Relaxed structures: Cd2SSe

In Cd2SSe, every Cd atom was replaced by Mg, Zn or Hg. Each began in the structure of Cd2SSe, and the atoms and the lattice relaxed within its symmetry.

Cd2SSe (R3m), relaxed in PW91 (SIESTA):
{"group": "R3m", "cell": {"a": 4.286, "c": 21.05}, "sites": [["Cd", "3a", 0, 0, 0.5034], ["Cd", "3a", 0, 0, 0.9963], ["S", "3a", 0, 0, 0.8743], ["Se", "3a", 0, 0, 0.3759]]}

Mg2SSe (R3m), relaxed in PBEsol (VASP):
{"group": "R3m", "cell": {"a": 4.093, "c": 20.087}, "sites": [["Mg", "3a", 0, 0, 0.0039], ["Mg", "3a", 0, 0, 0.4963], ["S", "3a", 0, 0, 0.1257], ["Se", "3a", 0, 0, 0.6242]]}

Mg2SSe (R3m), relaxed in PW91 (SIESTA):
{"group": "R3m", "cell": {"a": 4.159, "c": 20.391}, "sites": [["Mg", "3a", 0, 0, 0.0038], ["Mg", "3a", 0, 0, 0.4963], ["S", "3a", 0, 0, 0.1256], ["Se", "3a", 0, 0, 0.6243]]}

Zn2SSe (R3m), relaxed in PW91 (SIESTA):
{"group": "R3m", "cell": {"a": 3.972, "c": 19.494}, "sites": [["S", "3a", 0, 0, 0.1256], ["Se", "3a", 0, 0, 0.6243], ["Zn", "3a", 0, 0, 0.0043], ["Zn", "3a", 0, 0, 0.4959]]}

Hg2SSe (R3m), relaxed in PW91 (SIESTA):
{"group": "R3m", "cell": {"a": 4.335, "c": 21.299}, "sites": [["Hg", "3a", 0, 0, 0.5036], ["Hg", "3a", 0, 0, 0.996], ["S", "3a", 0, 0, 0.8744], ["Se", "3a", 0, 0, 0.376]]}

Hg2SSe (R3m), held on the lattice of Cd2SSe, relaxed in PW91 (SIESTA):
{"group": "R3m", "cell": {"a": 4.286, "c": 21.05}, "sites": [["Hg", "3a", 0, 0, 0.5039], ["Hg", "3a", 0, 0, 0.9957], ["S", "3a", 0, 0, 0.8741], ["Se", "3a", 0, 0, 0.3763]]}
